Crystal record: TlCrSe2O8 (C2/m)

The starting structure is that of NaFeSe2O8 (C2/m), with Fe replaced by Cr, and Na replaced by Tl.

Method
VASP relaxed the atoms and the lattice in PBE+U, with PBE PAW potentials (O, Cr_pv, Se, Tl_d), a 520 eV cutoff, Gaussian smearing of 0.05 eV, U = 3.7 eV on Cr d and 5×5×3 k-points along the computed cell's own vectors. r2SCAN was run once at that geometry, with no U, from the same starting spins. Its potential for Cr has the 3p shell in the core. The spins are collinear and spin–orbit coupling is left out, so no moment has an orbital part. An atom's moment is the part within a sphere round it, so the atoms' moments needn't add up to the cell's. In a test, such moments on V to Ni lay typically 0.2 to 0.4 μB from measured ordered moments. In a test, a search of spin orders like the one below ended with antiparallel spins for three in four known antiferromagnets, and with parallel ones for seven in eight ferromagnets.

Computing times, on virtual CPUs of a shared Intel Xeon server
Method | k-points | Work | Runs | Total CPU time
PBE+U (VASP) | 5×5×3 | 1 cell of 12 atoms, relaxed | 6 | 2.5 h
r2SCAN (VASP) | 5×5×3 | 1 cell of 12 atoms, fixed geometry | 1 | 18 min
A total includes any relaxation, mostly from another method's geometry, and further runs for band edges, spin states, other properties or references, whose cells and meshes can differ.

The PBE+U formation energy is against the pure elements, each relaxed by the same method but with no U on Cr. It includes the fitted corrections of Wang et al. (2021) that the Materials Project uses: −0.687 eV for each O and −1.999 eV for each Cr. In a test on known compounds, such values lay typically 0.05 eV per atom from measured enthalpies, and over 0.18 in one case of ten. It doesn't show whether the crystal is stable against other compounds.

Structure
The crystal is monoclinic, C2/m (No. 12), with a = 8.534 Å, b = 5.482 Å, c = 8.464 Å, β = 94.8°. These and the sites are of the conventional cell, and the computed one has 12 atoms.

Element | Site | Position | Spin moment in PBE+U (μB) | Spin moment in r2SCAN (μB)
O | 4i | 0.3093, 0, 0.3682 | 0.00 | 0.00
O | 4i | 0.2346, 0, 0.0343 | 0.00 | 0.01
O | 8j | 0.4878, 0.2475, 0.1736 | −0.01 | 0.00
Cr | 2a | 0, 0, 0 | 2.92 | 2.86
Se | 4i | 0.3707, 0, 0.1891 | 0.01 | 0.02
Tl | 2c | 0, 0, 1/2 | 0.00 | 0.00

Results
Net spin moment of the 12-atom cell: PBE+U gives 3.00 μB, r2SCAN gives 3.00 μB
Formation energy: PBE+U gives −1.424 eV/atom
Volume: PBE+U gives 16.44 Å³ per atom

In PBE+U the state given has parallel spins, and a gap at the computed k-points. Its spins started with sizes of 4 μB on Cr. The crystal was first relaxed from a start with parallel spins, and two other patterns of signs were then tried at that geometry. The first state is the one given. The nearest other had antiparallel spins that cancel, and lay within 1 meV per atom of Cr of it, above or below. So small a difference leaves the true order open. The relaxation kept the symmetry of the atoms and their starting spins. Any distortions of under 0.02 Å were then averaged out.